Computed properties of InGa5As2Sb4 (P3m1)

The starting structure is that of GaSb (F-43m), with 1/3 of the Sb replaced by As and 1/6 of the Ga replaced by In in one ordered arrangement.

r2SCAN: meta-GGA DFT (VASP), gave the structure
PBEsol: plane-wave DFT (GPAW), relaxed for itself
PET-MAD-S 1.6: machine-learned potential, relaxed for itself

Computing times, on virtual CPUs of a shared Intel Xeon server
Method | k-points | One run
r2SCAN (VASP) | 7×7×1 | not given
r2SCAN (GPAW) | 7×7×1 | 2.1 min on 8 CPUs
PBEsol (GPAW) | 7×7×1 | 2.7 min on 2 CPUs
LAK (VASP) | 7×7×1 | not given
PET-MAD-S 1.6 | n/a | under 1 s on 1 CPU
One run is the wall time to compute the 12-atom cell from scratch, at fixed geometry with those k-points, plus any analysis of its bands, orbitals and charges, which differs between methods.

The crystal is trigonal (P3m1). Its primitive cell in extended XYZ format, in Å:
12
Lattice="2.1436 -3.7129 0 -4.2873 0 0 0 0 -20.978" pbc="T T T"
Ga 0 0 -20.847
Ga -2.144 -1.238 -17.673
Ga 0 -2.475 -14.114
Ga -2.144 -1.238 -7.001
Ga 0 -2.475 -3.442
As -2.144 -1.238 -20.13
As -2.144 -1.238 -9.452
In 0 0 -10.362
Sb 0 -2.475 -16.76
Sb 0 0 -13.197
Sb 0 -2.475 -6.091
Sb 0 0 -2.533

In has 3 As at 2.64 and 1 Sb at 2.84 Å.

Formation energy (eV/atom): r2SCAN gives −0.277, PBEsol gives −0.160, PET-MAD-S 1.6 gives −0.282
Volume per atom (Å³): r2SCAN gives 27.83, PBEsol gives 27.56, PET-MAD-S 1.6 gives 27.81
Bulk modulus (GPa): PET-MAD-S 1.6 gives 52

It has no band gap in r2SCAN.

At 0 K, PET-MAD-S 1.6 finds no imaginary vibration in a supercell of 48 atoms.